Tetragonal Y2Cu4Sb5 from first principles

The starting structure is a calculated one, made by putting other elements into a structure from the Materials Project or the Crystallography Open Database and relaxing it with the learned potential PET-OMat.

Our DFT code relaxed the cell in r2SCAN, with our DFT code's soft PAW datasets, plane waves to 500 eV, Gaussian smearing of 0.1 eV. A copy was also relaxed with the hybrid HSE06 (our DFT code), PBEsol (our DFT code) and the machine-learned potential PET-OMAD-S.

Computing times, on virtual CPUs of a shared AMD EPYC server
Method | k-points | One run
r2SCAN (our DFT code) | 8×8×8 | 2.5 min on 1 CPU
r2SCAN (VASP) | 8×8×8 | not given
PBEsol (our DFT code) | 8×8×8 | 90 s on 1 CPU
TASK (VASP) | 8×8×8 | not given
r2SCAN+rVV10 (our DFT code) | 8×8×8 | 41 s on 2 CPUs
HSE06 (our DFT code) | 8×8×8 | 53 s on 16 CPUs
PET-OMAD-S | n/a | under 1 s on 1 CPU
One run is the wall time to compute the 11-atom cell from scratch, at fixed geometry with those k-points, plus any analysis of its bands, orbitals and charges, which differs between methods.

A machine-learned potential finds that this structure, once disturbed, distorts and gains at least 8 meV per atom. HSE06 tends to make a metal's bands too wide and its moments too large, so a GGA is often nearer to measurement. The density of states is a broadened average over interpolated bands, and can be 20% or more from the value at the Fermi level itself.

Property | r2SCAN | HSE06 | PBEsol | PET-OMAD-S
Formation energy (eV/atom) | −0.471 | −0.539 | −0.435 | −0.439
Volume per atom (Å³) | 21.57 | 21.57 | 20.79 | 20.75
Bulk modulus (GPa) | n/a | n/a | 82 | 79
Density of states within 0.4 eV of E_F (states/eV per atom) | 0.29 | 0.25 | 0.30 | n/a
Shear modulus (GPa) | n/a | n/a | 27 | 24
Debye temperature from elasticity (K) | n/a | n/a | 228 | 218

It has no band gap in r2SCAN. It has none in HSE06 either.

At 0 K, PBEsol finds it unstable, with imaginary vibration at the zone centre (down to 41i cm⁻¹).

The crystal is tetragonal (I4/mmm). Its primitive cell in fractional coordinates:
a, b, c = 4.298, 4.298, 13.202 Å; α, β, γ = 99.37°, 80.63°, 90°
Cu 0.5569 0.9431 0.8862
Cu 0.4431 0.0569 0.1138
Cu 0.0569 0.4431 0.8862
Cu 0.9431 0.5569 0.1138
Y 0.1538 0.8462 0.6925
Y 0.8462 0.1538 0.3075
Sb 0 0 0
Sb 0.75 0.75 0.5
Sb 0.25 0.25 0.5
Sb 0.3839 0.6161 0.2323
Sb 0.6161 0.3839 0.7677